Relaxed structures: Si2CGe

In Si2CGe, one Ge atom in 9 was replaced by P, Sn or Bi. All runs used one cell of 36 atoms, in which the atoms and the lattice relaxed.

P substituting for Ge in Si2CGe (P3m1), 1 in 9, relaxed in PBEsol (GPAW):
{"group": "R3m", "cell": {"a": 10.256, "c": 17.771}, "sites": [["C", "9b", 0.2204, 0.1102, 0.9276], ["C", "9b", 0.2214, 0.1107, 0.5998], ["C", "9b", 0.2214, 0.1107, 0.2641], ["Ge", "3a", 0, 0, 0.1014], ["Ge", "3a", 0, 0, 0.4369], ["Ge", "18c", 0.003, 0.3357, 0.7685], ["P", "3a", 0, 0, 0.764], ["Si", "3a", 0, 0, 0.2355], ["Si", "3a", 0, 0, 0.5707], ["Si", "3a", 0, 0, 0.8983], ["Si", "9b", 0.2201, 0.11, 0.0354], ["Si", "9b", 0.2207, 0.1103, 0.7075], ["Si", "9b", 0.221, 0.1105, 0.3715], ["Si", "18c", 0.0003, 0.3324, 0.2358]]}

Sn substituting for Ge in Si2CGe (P3m1), 1 in 9, relaxed in r2SCAN (VASP):
{"group": "R3m", "cell": {"a": 10.379, "c": 17.852}, "sites": [["C", "9b", 0.2211, 0.4423, 0.2621], ["C", "9b", 0.2212, 0.4425, 0.6007], ["C", "9b", 0.2219, 0.4437, 0.9315], ["Ge", "3a", 0, 0, 0.1005], ["Ge", "3a", 0, 0, 0.4325], ["Ge", "18c", 0.0003, 0.3328, 0.4337], ["Si", "3a", 0, 0, 0.2343], ["Si", "3a", 0, 0, 0.5662], ["Si", "3a", 0, 0, 0.9092], ["Si", "9b", 0.2169, 0.4339, 0.3686], ["Si", "9b", 0.2215, 0.443, 0.7079], ["Si", "9b", 0.2221, 0.4441, 0.0393], ["Si", "18c", 0.0008, 0.334, 0.5674], ["Sn", "3a", 0, 0, 0.7705]]}

Sn substituting for Ge in Si2CGe (P3m1), 1 in 9, relaxed in PBEsol (GPAW):
{"group": "R3m", "cell": {"a": 10.249, "c": 18.096}, "sites": [["C", "9b", 0.2212, 0.4424, 0.9333], ["C", "9b", 0.2215, 0.4431, 0.5944], ["C", "9b", 0.2219, 0.4439, 0.2642], ["Ge", "3a", 0, 0, 0.4357], ["Ge", "3a", 0, 0, 0.7681], ["Ge", "18c", 0.0009, 0.3337, 0.7691], ["Si", "3a", 0, 0, 0.2438], ["Si", "3a", 0, 0, 0.5687], ["Si", "3a", 0, 0, 0.9005], ["Si", "9b", 0.2165, 0.4329, 0.6993], ["Si", "9b", 0.2217, 0.4433, 0.0391], ["Si", "9b", 0.2218, 0.1109, 0.7036], ["Si", "18c", 0.0011, 0.3342, 0.9019], ["Sn", "3a", 0, 0, 0.1056]]}

Bi substituting for Ge in Si2CGe (P3m1), 1 in 9, relaxed in r2SCAN (VASP):
{"group": "R3m", "cell": {"a": 10.435, "c": 17.827}, "sites": [["Bi", "3a", 0, 0, 0.1069], ["C", "9b", 0.2184, 0.4368, 0.9335], ["C", "9b", 0.2209, 0.4418, 0.5958], ["C", "9b", 0.2214, 0.4427, 0.2639], ["Ge", "3a", 0, 0, 0.4308], ["Ge", "3a", 0, 0, 0.7653], ["Ge", "18c", 0.0023, 0.334, 0.4335], ["Si", "3a", 0, 0, 0.2536], ["Si", "3a", 0, 0, 0.5663], ["Si", "3a", 0, 0, 0.8996], ["Si", "9b", 0.214, 0.428, 0.7019], ["Si", "9b", 0.2203, 0.4407, 0.0407], ["Si", "9b", 0.222, 0.111, 0.705], ["Si", "18c", 0.0005, 0.3351, 0.5673]]}

Bi substituting for Ge in Si2CGe (P3m1), 1 in 9, relaxed in PBEsol (GPAW):
{"group": "R3m", "cell": {"a": 10.324, "c": 18.032}, "sites": [["Bi", "3a", 0, 0, 0.7741], ["C", "9b", 0.2196, 0.4392, 0.5995], ["C", "9b", 0.2214, 0.4428, 0.2614], ["C", "9b", 0.2218, 0.4437, 0.93], ["Ge", "3a", 0, 0, 0.0997], ["Ge", "3a", 0, 0, 0.4342], ["Ge", "18c", 0.0021, 0.3338, 0.102], ["Si", "3a", 0, 0, 0.2342], ["Si", "3a", 0, 0, 0.5674], ["Si", "3a", 0, 0, 0.9205], ["Si", "9b", 0.213, 0.426, 0.3664], ["Si", "9b", 0.2207, 0.4413, 0.7056], ["Si", "9b", 0.2211, 0.1106, 0.3697], ["Si", "18c", 0.0001, 0.3343, 0.2351]]}
